Relaxed structures: Au8Ag

A uniaxial stress strained Au8Ag along [110]. Positive strain is tensile. The atoms and the rest of the lattice relaxed, so that the only stress is the imposed one.

Au8Ag (I4/mmm), relaxed in r2SCAN (doubtful: the k-mesh, or the interpolation on it, may be too coarse):
{"group": "I4/mmm", "cell": {"a": 10.478, "c": 2.898}, "sites": [["Ag", "2a", 0, 0, 0], ["Au", "8h", 0.1658, 0.1658, 0.5], ["Au", "8i", 0, 0.3323, 0]]}

Au8Ag (I4/mmm), relaxed in PBEsol (doubtful: the k-mesh, or the interpolation on it, may be too coarse):
{"group": "I4/mmm", "cell": {"a": 10.335, "c": 2.882}, "sites": [["Ag", "2a", 0, 0, 0], ["Au", "8h", 0.1659, 0.1659, 0.5], ["Au", "8i", 0, 0.3325, 0]]}

Au8Ag (I4/mmm), relaxed in r2SCAN+rVV10 (doubtful: the k-mesh, or the interpolation on it, may be too coarse):
{"group": "I4/mmm", "cell": {"a": 10.393, "c": 2.89}, "sites": [["Ag", "2a", 0, 0, 0], ["Au", "8h", 0.1658, 0.1658, 0.5], ["Au", "8i", 0, 0.3324, 0]]}

Au8Ag (I4/mmm), -1% uniaxial strain along [110], relaxed in r2SCAN (doubtful: the k-mesh, or the interpolation on it, may be too coarse):
{"group": "Fmmm", "cell": {"a": 2.912, "b": 14.672, "c": 14.827}, "sites": [["Ag", "4a", 0, 0, 0], ["Au", "8h", 0, 0.1658, 0.5], ["Au", "8i", 0, 0, 0.3342], ["Au", "16m", 0, 0.1662, 0.1661]]}

Au8Ag (I4/mmm), -1% uniaxial strain along [110], relaxed in PBEsol (doubtful: the k-mesh, or the interpolation on it, may be too coarse):
{"group": "Fmmm", "cell": {"a": 2.897, "b": 14.469, "c": 14.626}, "sites": [["Ag", "4a", 0, 0, 0], ["Au", "8h", 0, 0.1659, 0.5], ["Au", "8i", 0, 0, 0.3341], ["Au", "16m", 0, 0.1663, 0.1662]]}

Au8Ag (I4/mmm), -0.5% uniaxial strain along [110], relaxed in r2SCAN (doubtful: the k-mesh, or the interpolation on it, may be too coarse):
{"group": "Fmmm", "cell": {"a": 2.904, "b": 14.746, "c": 14.824}, "sites": [["Ag", "4a", 0, 0, 0], ["Au", "8h", 0, 0.1658, 0.5], ["Au", "8i", 0, 0, 0.3342], ["Au", "16m", 0, 0.1661, 0.1661]]}

Au8Ag (I4/mmm), -0.5% uniaxial strain along [110], relaxed in PBEsol (doubtful: the k-mesh, or the interpolation on it, may be too coarse):
{"group": "Fmmm", "cell": {"a": 2.89, "b": 14.542, "c": 14.621}, "sites": [["Ag", "4a", 0, 0, 0], ["Au", "8h", 0, 0.1659, 0.5], ["Au", "8i", 0, 0, 0.3341], ["Au", "16m", 0, 0.1663, 0.1662]]}

Au8Ag (I4/mmm), +0.5% uniaxial strain along [110], relaxed in r2SCAN (doubtful: the k-mesh, or the interpolation on it, may be too coarse):
{"group": "Fmmm", "cell": {"a": 2.89, "b": 14.816, "c": 14.894}, "sites": [["Ag", "4a", 0, 0, 0], ["Au", "8h", 0, 0.1658, 0.5], ["Au", "8i", 0, 0, 0.3342], ["Au", "16m", 0, 0.1661, 0.1661]]}

Au8Ag (I4/mmm), +0.5% uniaxial strain along [110], relaxed in PBEsol (doubtful: the k-mesh, or the interpolation on it, may be too coarse):
{"group": "Fmmm", "cell": {"a": 2.875, "b": 14.607, "c": 14.688}, "sites": [["Ag", "4a", 0, 0, 0], ["Au", "8h", 0, 0.1659, 0.5], ["Au", "8i", 0, 0, 0.3341], ["Au", "16m", 0, 0.1663, 0.1662]]}

Au8Ag (I4/mmm), +1% uniaxial strain along [110], relaxed in r2SCAN (doubtful: the k-mesh, or the interpolation on it, may be too coarse):
{"group": "Fmmm", "cell": {"a": 2.883, "b": 14.81, "c": 14.968}, "sites": [["Ag", "4a", 0, 0, 0], ["Au", "8h", 0, 0.1659, 0.5], ["Au", "8i", 0, 0, 0.3342], ["Au", "16m", 0, 0.1662, 0.1661]]}

Au8Ag (I4/mmm), +1% uniaxial strain along [110], relaxed in PBEsol (doubtful: the k-mesh, or the interpolation on it, may be too coarse):
{"group": "Fmmm", "cell": {"a": 2.869, "b": 14.603, "c": 14.762}, "sites": [["Ag", "4a", 0, 0, 0], ["Au", "8h", 0, 0.1659, 0.5], ["Au", "8i", 0, 0, 0.3341], ["Au", "16m", 0, 0.1663, 0.1662]]}

Au8Ag (I4/mmm), +1% uniaxial strain along [110], relaxed in r2SCAN+rVV10 (doubtful: the k-mesh, or the interpolation on it, may be too coarse):
{"group": "Fmmm", "cell": {"a": 2.875, "b": 14.689, "c": 14.847}, "sites": [["Ag", "4a", 0, 0, 0], ["Au", "8h", 0, 0.1658, 0.5], ["Au", "8i", 0, 0, 0.3342], ["Au", "16m", 0, 0.1662, 0.1661]]}

Au8Ag (I4/mmm), +1% uniaxial strain along [110], other dimensions held, relaxed in r2SCAN (doubtful: the k-mesh, or the interpolation on it, may be too coarse):
{"group": "Fmmm", "cell": {"a": 2.897, "b": 14.82, "c": 14.968}, "sites": [["Ag", "4a", 0, 0, 0], ["Au", "8h", 0, 0.1659, 0.5], ["Au", "8i", 0, 0, 0.3342], ["Au", "16m", 0, 0.1661, 0.1661]]}

Au8Ag (I4/mmm), +1% uniaxial strain along [110], other dimensions held, relaxed in PBEsol (doubtful: the k-mesh, or the interpolation on it, may be too coarse):
{"group": "Fmmm", "cell": {"a": 2.882, "b": 14.615, "c": 14.762}, "sites": [["Ag", "4a", 0, 0, 0], ["Au", "8h", 0, 0.166, 0.5], ["Au", "8i", 0, 0, 0.3341], ["Au", "16m", 0, 0.1663, 0.1662]]}
